Relaxed structures: CeLi2In

Shear strain was applied to CeLi2In between [001] and [100]. The strain is the decrease of the right angle between them, in hundredths of a radian. Only the atoms relaxed in the strained cells.

CeLi2In (P4/mmm), relaxed in PBEsol (VASP):
{"group": "P4/mmm", "cell": {"a": 2.972, "c": 9.191}, "sites": [["Ce", "1a", 0, 0, 0], ["In", "1b", 0, 0, 0.5], ["Li", "2h", 0.5, 0.5, 0.2874]]}

CeLi2In (P4/mmm), relaxed in MS0 (VASP) (doubtful: the differences between the cells may be largely numerical noise or rounding):
{"group": "P4/mmm", "cell": {"a": 3.013, "c": 8.964}, "sites": [["Ce", "1a", 0, 0, 0], ["In", "1b", 0, 0, 0.5], ["Li", "2h", 0.5, 0.5, 0.2924]]}

CeLi2In (P4/mmm), +1.5% shear strain between [001] and [100], relaxed in r2SCAN (VASP):
{"group": "P2/m", "cell": {"a": 3.029, "b": 3.028, "c": 9.171, "beta": 90.86}, "sites": [["Ce", "1a", 0, 0, 0], ["In", "1c", 0, 0, 0.5], ["Li", "2n", 0.4955, 0.5, 0.2913]]}

CeLi2In (P4/mmm), +1.5% shear strain between [001] and [100], relaxed in PBEsol (VASP):
{"group": "P2/m", "cell": {"a": 2.974, "b": 2.974, "c": 9.185, "beta": 90.86}, "sites": [["Ce", "1a", 0, 0, 0], ["In", "1c", 0, 0, 0.5], ["Li", "2n", 0.4966, 0.5, 0.2875]]}

CeLi2In (P4/mmm), +3% shear strain between [001] and [100], relaxed in PBEsol (VASP):
{"group": "P2/m", "cell": {"a": 2.974, "b": 2.974, "c": 9.185, "beta": 91.72}, "sites": [["Ce", "1a", 0, 0, 0], ["In", "1c", 0, 0, 0.5], ["Li", "2n", 0.4931, 0.5, 0.2875]]}

CeLi2In (P4/mmm), +3% shear strain between [001] and [100], relaxed in MS0 (VASP):
{"group": "P2/m", "cell": {"a": 3.003, "b": 3.002, "c": 9.035, "beta": 91.72}, "sites": [["Ce", "1a", 0, 0, 0], ["In", "1c", 0, 0, 0.5], ["Li", "2n", 0.4992, 0.5, 0.2923]]}

CeLi2In (P4/mmm), +4.5% shear strain between [001] and [100], relaxed in PBEsol (VASP):
{"group": "P2/m", "cell": {"a": 2.974, "b": 2.974, "c": 9.187, "beta": 92.58}, "sites": [["Ce", "1a", 0, 0, 0], ["In", "1c", 0, 0, 0.5], ["Li", "2n", 0.4898, 0.5, 0.2876]]}

CeLi2In (P4/mmm), +4.5% shear strain between [001] and [100], relaxed in MS0 (VASP):
{"group": "P2/m", "cell": {"a": 3.003, "b": 3.002, "c": 9.037, "beta": 92.58}, "sites": [["Ce", "1a", 0, 0, 0], ["In", "1c", 0, 0, 0.5], ["Li", "2n", 0.4993, 0.5, 0.2867]]}
